Relaxed structures: BeCd4Se2Te3

Films of BeCd4Se2Te3 with (010) faces were cut to different thicknesses. Each has the bulk's composition, and bare surfaces. Indices refer to the conventional cell of the ordered crystal (Cm). The in-plane lattice was held at the bulk's, and all atoms relaxed.

BeCd4Se2Te3 (Cm), relaxed in PBEsol (GPAW):
{"group": "Cm", "cell": {"a": 22.469, "b": 4.322, "c": 6.157, "beta": 105.76}, "sites": [["Be", "2a", 0.4927, 0.5, 0.0133], ["Cd", "2a", 0.0927, 0.5, 0.6119], ["Cd", "2a", 0.1994, 0, 0.2124], ["Cd", "2a", 0.3112, 0.5, 0.7854], ["Cd", "2a", 0.404, 0, 0.3857], ["Se", "2a", 0.3042, 0, 0.5348], ["Se", "2a", 0.4094, 0.5, 0.1405], ["Te", "2a", 0.0873, 0, 0.324], ["Te", "2a", 0.2053, 0.5, 0.9387], ["Te", "2a", 0.4939, 0, 0.8033]]}

The (010) surface of BeCd4Se2Te3 (Cm), 4.3 Å film, relaxed in r2SCAN (VASP):
20
Lattice="21.8893 -0.005 0 -0.0172 6.2321 0 0 0 15.1665" pbc="T T F"
Te 4.58 1.883 5.917
Te 21.826 1.408 6.033
Se 17.386 1.908 6.299
Te 12.833 1.869 6.53
Se 9.039 1.908 6.711
Cd 2.159 2.811 6.956
Cd 19.697 2.877 7.023
Cd 6.722 2.983 7.32
Be 10.829 2.793 7.52
Cd 15.254 2.903 7.462
Be 21.765 5.906 7.646
Cd 4.301 6.022 7.704
Cd 17.658 6.097 7.846
Cd 8.744 5.996 8.143
Cd 13.095 5.924 8.21
Se 19.975 5.021 8.456
Te 1.88 4.988 8.637
Se 6.433 5.027 8.867
Te 10.873 4.527 9.133
Te 15.516 4.996 9.25

The (010) surface of BeCd4Se2Te3 (Cm), 4.3 Å film, relaxed in PBEsol (GPAW):
20
Lattice="21.6238 0.0008 0 -0.0154 6.1567 0 0 0 15.1665" pbc="T T F"
Te 4.528 1.851 5.925
Te 21.556 1.415 6.027
Se 17.174 1.88 6.291
Te 12.686 1.838 6.54
Se 8.924 1.88 6.691
Cd 2.138 2.775 6.95
Cd 19.451 2.856 7.031
Cd 6.639 2.955 7.315
Be 10.703 2.765 7.535
Cd 15.074 2.876 7.458
Be 21.507 5.844 7.632
Cd 4.255 5.954 7.708
Cd 17.444 6.034 7.852
Cd 8.631 5.934 8.135
Cd 12.943 5.854 8.216
Se 19.728 4.959 8.475
Te 1.866 4.916 8.626
Se 6.354 4.958 8.875
Te 10.737 4.493 9.14
Te 15.332 4.93 9.241

The (010) surface of BeCd4Se2Te3 (Cm), 6.5 Å film, relaxed in r2SCAN (VASP):
30
Lattice="21.8893 -0.005 0 -0.0172 6.2321 0 0 0 17.3329" pbc="T T F"
Te 4.554 1.593 6.14
Te 12.786 1.624 6.197
Se 17.49 1.7 6.337
Se 9.035 1.705 6.434
Te 21.778 1.273 6.489
Cd 15.196 2.826 6.845
Cd 2.174 2.795 6.903
Cd 6.816 2.977 6.937
Be 10.824 2.721 7.007
Cd 19.652 2.994 6.971
Be 21.732 0.085 8.666
Cd 8.866 0.229 8.666
Cd 12.987 0.225 8.666
Cd 4.424 0.289 8.666
Cd 17.659 0.425 8.666
Te 10.897 4.465 8.666
Te 15.363 4.945 8.666
Te 1.977 4.969 8.666
Se 6.625 4.952 8.666
Se 19.838 5.026 8.666
Be 10.824 2.721 10.326
Cd 2.174 2.795 10.43
Cd 6.816 2.977 10.396
Cd 19.652 2.994 10.362
Cd 15.196 2.826 10.488
Te 21.778 1.273 10.844
Se 9.035 1.705 10.899
Se 17.49 1.7 10.996
Te 12.786 1.624 11.136
Te 4.554 1.593 11.193

The (010) surface of BeCd4Se2Te3 (Cm), 6.5 Å film, relaxed in PBEsol (GPAW):
30
Lattice="21.6238 0.0008 0 -0.0154 6.1567 0 0 0 17.3329" pbc="T T F"
Te 4.497 1.568 6.165
Te 12.643 1.599 6.216
Se 17.278 1.668 6.345
Se 8.918 1.676 6.436
Te 21.517 1.258 6.502
Cd 2.151 2.755 6.944
Cd 15.018 2.792 6.885
Be 10.7 2.698 7.039
Cd 6.729 2.937 6.973
Cd 19.411 2.949 7.01
Be 21.479 0.096 8.666
Cd 12.831 0.245 8.666
Cd 4.362 0.298 8.666
Cd 8.752 0.256 8.666
Cd 17.442 0.432 8.666
Te 10.764 4.45 8.666
Te 1.957 4.918 8.666
Se 6.542 4.907 8.666
Te 15.175 4.9 8.666
Se 19.591 4.974 8.666
Be 10.7 2.698 10.294
Cd 19.411 2.949 10.323
Cd 2.151 2.755 10.389
Cd 15.018 2.792 10.448
Cd 6.729 2.937 10.36
Te 21.517 1.258 10.831
Se 8.918 1.676 10.897
Se 17.278 1.668 10.988
Te 12.643 1.599 11.117
Te 4.497 1.568 11.168

The (010) surface of BeCd4Se2Te3 (Cm), 8.7 Å film, relaxed in r2SCAN (VASP):
40
Lattice="21.8893 -0.005 0 -0.0172 6.2321 0 0 0 19.4994" pbc="T T F"
Te 4.606 1.632 5.977
Se 17.47 1.701 6.243
Te 12.755 1.693 6.251
Te 21.763 1.206 6.355
Se 9.039 1.757 6.535
Cd 2.182 2.658 6.871
Cd 15.209 2.764 6.985
Cd 19.659 2.889 7.006
Cd 6.778 2.937 7.12
Be 10.816 2.737 7.21
Cd 4.396 0.13 8.343
Cd 17.695 0.275 8.432
Be 21.729 6.192 8.455
Cd 12.996 0.12 8.567
Cd 8.848 0.187 8.647
Te 1.955 4.864 8.558
Se 19.869 4.93 8.636
Se 6.61 4.923 8.8
Te 15.387 4.879 8.785
Te 10.875 4.444 8.908
Te 21.828 1.325 10.591
Te 4.451 1.765 10.714
Se 17.563 1.804 10.699
Te 12.908 1.746 10.941
Se 8.933 1.816 10.863
Cd 2.042 3.239 10.932
Cd 19.784 3.301 10.852
Be 10.793 3.078 11.045
Cd 6.742 3.393 11.067
Cd 15.332 3.243 11.156
Be 21.752 5.85 12.289
Cd 17.714 6.051 12.38
Cd 4.255 5.883 12.515
Cd 8.706 6.008 12.494
Cd 13.118 5.772 12.628
Se 19.975 4.87 12.965
Te 10.81 4.325 13.144
Te 1.801 4.811 13.248
Se 6.517 4.819 13.256
Te 15.542 4.746 13.522

The (010) surface of BeCd4Se2Te3 (Cm), 8.7 Å film, relaxed in PBEsol (GPAW):
40
Lattice="21.6238 0.0008 0 -0.0154 6.1567 0 0 0 19.4994" pbc="T T F"
Te 4.547 1.611 6.018
Te 12.612 1.654 6.279
Se 17.262 1.672 6.267
Te 21.503 1.204 6.381
Se 8.924 1.718 6.542
Cd 2.16 2.629 6.919
Cd 15.028 2.725 7.026
Cd 19.416 2.852 7.06
Be 10.693 2.699 7.247
Cd 6.697 2.894 7.157
Cd 4.337 0.141 8.364
Cd 17.473 0.282 8.454
Be 21.476 6.14 8.473
Cd 12.842 0.128 8.588
Te 1.937 4.814 8.579
Cd 8.736 0.198 8.658
Se 19.622 4.882 8.657
Te 15.199 4.822 8.797
Se 6.525 4.868 8.809
Te 10.744 4.408 8.925
Te 21.563 1.33 10.575
Te 4.395 1.743 10.703
Se 17.345 1.79 10.69
Se 8.818 1.803 10.843
Cd 19.54 3.276 10.841
Te 12.756 1.736 10.92
Cd 2.022 3.206 10.911
Be 10.671 3.061 11.027
Cd 6.653 3.36 11.045
Cd 15.141 3.22 11.135
Be 21.498 5.778 12.252
Cd 17.502 5.973 12.343
Cd 8.596 5.93 12.44
Cd 4.209 5.803 12.474
Cd 12.964 5.708 12.58
Se 19.728 4.797 12.957
Te 10.683 4.282 13.119
Te 1.792 4.732 13.22
Se 6.442 4.75 13.232
Te 15.352 4.69 13.482
